Relaxed structures: Ga7AlAs7Sb

One point defect at a time was put into Ga7AlAs7Sb: Ga vacancy (site 2 of 7); Al-on-As antisite (site 3 of 7). The perfect cell has 48 atoms. Its lattice was held, and the atoms relaxed.

A neutral Ga vacancy (site 2 of 7) in Ga7AlAs7Sb (R3m), 48-atom cell, relaxed in r2SCAN:
47
Lattice="6.0747 -3.5072 0 6.0747 3.5072 0 2.0249 1.1691 26.4615" pbc="T T T"
Sb 8.45 -0.197 2.577
Sb 4.055 0.401 2.577
Sb 5.732 3.309 2.571
Ga 6.079 -1.169 3.428
Ga 8.102 2.342 3.428
As 4.04 2.333 5.723
As 6.069 -1.174 5.896
As 8.093 2.335 5.896
Ga 10.117 1.107 6.646
Ga 6.017 1.194 6.646
Ga 2.068 1.194 6.651
As 2.024 1.168 9.138
As 6.065 1.169 9.136
As 10.12 1.161 9.136
Ga 4.045 -0.002 9.94
Ga 8.095 -0.003 9.94
Ga 6.069 3.504 9.941
As 4.047 -0.003 12.426
As 8.095 0 12.426
As 6.073 3.506 12.427
Al 6.072 -1.17 13.225
Al 4.047 2.336 13.222
Al 8.097 2.337 13.225
As 6.074 -1.168 15.704
As 4.049 2.338 15.701
As 8.1 2.338 15.704
Ga 2.023 1.168 16.521
Ga 6.074 1.171 16.521
Ga 10.126 1.168 16.521
As 2.025 1.169 18.989
As 6.076 1.172 18.989
As 10.128 1.169 18.989
Ga 4.051 0.001 19.797
Ga 8.101 0.001 19.797
Ga 6.076 3.508 19.811
As 4.054 0.002 22.262
As 8.103 0.002 22.262
As 6.079 3.51 22.285
Ga 6.078 -1.157 23.084
Ga 4.046 2.336 23.083
Ga 8.112 2.335 23.084
As 4.047 2.336 25.55
As 6.081 -1.155 25.55
As 8.115 2.336 25.55
Ga 2.018 1.165 26.379
Ga 6.081 1.188 26.379
Ga 10.144 1.165 26.379

A neutral Ga vacancy (site 2 of 7) in Ga7AlAs7Sb (R3m), 48-atom cell, relaxed in PBEsol:
47
Lattice="6.0666 -3.5026 0 6.0666 3.5026 0 2.0222 1.1675 26.4279" pbc="T T T"
Sb 8.459 -0.212 2.603
Sb 4.046 0.426 2.603
Sb 5.7 3.291 2.602
Ga 6.068 -1.167 3.413
Ga 8.09 2.336 3.413
As 4.041 2.333 5.613
As 6.064 -1.17 5.879
As 8.086 2.334 5.879
Ga 10.108 1.093 6.609
Ga 2.083 1.202 6.612
Ga 6.001 1.202 6.609
As 2.027 1.17 9.099
As 6.056 1.171 9.098
As 10.109 1.157 9.098
Ga 4.042 -0.003 9.907
Ga 8.085 -0.001 9.907
Ga 6.065 3.502 9.908
As 4.043 -0.004 12.392
As 8.085 0.001 12.392
As 6.067 3.503 12.394
Al 6.065 -1.168 13.202
Al 4.043 2.334 13.195
Al 8.088 2.334 13.202
As 6.067 -1.166 15.685
As 4.044 2.335 15.68
As 8.09 2.334 15.685
Ga 2.021 1.167 16.503
Ga 6.066 1.17 16.503
Ga 10.113 1.166 16.503
As 2.021 1.167 18.973
As 6.067 1.171 18.973
As 10.114 1.166 18.973
Ga 4.045 0 19.782
Ga 8.089 0 19.782
Ga 6.068 3.503 19.8
As 4.047 0.001 22.25
As 8.091 0.001 22.25
As 6.069 3.504 22.276
Ga 6.069 -1.155 23.076
Ga 4.037 2.331 23.075
Ga 8.101 2.331 23.076
As 6.069 -1.155 25.544
As 4.038 2.331 25.544
As 8.101 2.331 25.544
Ga 6.069 1.185 26.376
Ga 10.128 1.161 26.376
Ga 8.078 4.664 26.377

A neutral Al-on-As antisite (site 3 of 7) in Ga7AlAs7Sb (R3m), 48-atom cell, relaxed in r2SCAN:
48
Lattice="6.0747 -3.5072 0 6.0747 3.5072 0 2.0249 1.1691 26.4615" pbc="T T T"
Sb 4.048 -0.001 2.424
Sb 8.099 0 2.443
Sb 6.074 3.507 2.443
Ga 6.067 -1.166 3.485
Ga 4.049 2.33 3.485
Ga 8.105 2.341 3.486
As 6.06 -1.162 5.9
As 4.049 2.322 5.9
As 8.111 2.345 5.901
Ga 8.079 -2.328 6.702
Ga 10.123 1.147 6.702
Ga 6.092 1.179 6.704
As 8.095 -2.337 9.131
As 6.075 1.169 9.133
As 10.123 1.164 9.131
Ga 8.098 -0.001 9.942
Ga 6.073 3.506 9.942
Ga 4.046 -0.002 9.966
Al 4.051 0.001 12.374
As 8.1 0 12.432
As 6.075 3.508 12.432
Al 6.124 -1.196 13.328
Al 10.126 -1.113 13.328
Al 8.051 2.31 13.326
As 6.093 -1.178 15.776
As 10.126 -1.149 15.776
As 8.085 2.33 15.775
Ga 2.038 1.163 16.573
Ga 6.065 1.164 16.572
Ga 10.126 1.183 16.573
As 2.032 1.166 19.019
As 6.07 1.166 19.018
As 10.125 1.177 19.019
Ga 4.051 0.001 19.813
Ga 8.1 0.001 19.794
Ga 6.076 3.508 19.794
As 8.1 0.001 22.244
As 6.075 3.507 22.244
As 4.052 0.001 22.257
Ga 6.077 -1.171 23.03
Ga 10.124 -1.166 23.03
Ga 8.1 2.338 23.03
As 6.076 -1.171 25.478
As 10.123 -1.167 25.478
As 8.101 2.339 25.478
Ga 2.025 1.169 26.271
Ga 6.074 1.169 26.258
Ga 10.125 1.17 26.271

A neutral Al-on-As antisite (site 3 of 7) in Ga7AlAs7Sb (R3m), 48-atom cell, relaxed in PBEsol:
48
Lattice="6.0666 -3.5026 0 6.0666 3.5026 0 2.0222 1.1675 26.4279" pbc="T T T"
Sb 4.042 -0.001 2.414
Sb 8.088 0 2.437
Sb 6.066 3.502 2.437
Ga 6.058 -1.164 3.481
Ga 4.043 2.326 3.481
Ga 8.095 2.338 3.482
As 6.051 -1.16 5.896
As 4.043 2.317 5.896
As 8.102 2.343 5.897
Ga 8.067 -2.324 6.693
Ga 10.11 1.144 6.693
Ga 6.085 1.178 6.695
As 8.085 -2.335 9.122
As 6.065 1.167 9.124
As 10.109 1.164 9.122
Ga 4.041 -0.002 9.949
Ga 8.087 -0.001 9.931
Ga 6.065 3.502 9.931
Al 4.046 0.001 12.361
As 8.09 0 12.413
As 12.134 0.001 12.413
Al 6.113 -1.193 13.309
Al 10.112 -1.115 13.309
Al 8.043 2.309 13.307
As 6.086 -1.177 15.758
As 10.113 -1.146 15.758
As 8.074 2.327 15.756
Ga 2.036 1.161 16.551
Ga 6.056 1.162 16.55
Ga 10.113 1.183 16.551
As 2.03 1.164 18.995
As 6.061 1.165 18.994
As 10.112 1.176 18.995
Ga 4.046 0.001 19.789
Ga 8.09 0.001 19.768
Ga 6.068 3.503 19.768
As 4.047 0.001 22.231
As 8.089 0.001 22.215
As 6.067 3.502 22.215
Ga 6.07 -1.17 23.001
Ga 10.11 -1.164 23.001
Ga 8.089 2.335 23.001
As 6.068 -1.17 25.447
As 10.109 -1.165 25.447
As 8.09 2.336 25.447
Ga 2.023 1.167 26.238
Ga 6.066 1.167 26.222
Ga 10.111 1.168 26.238
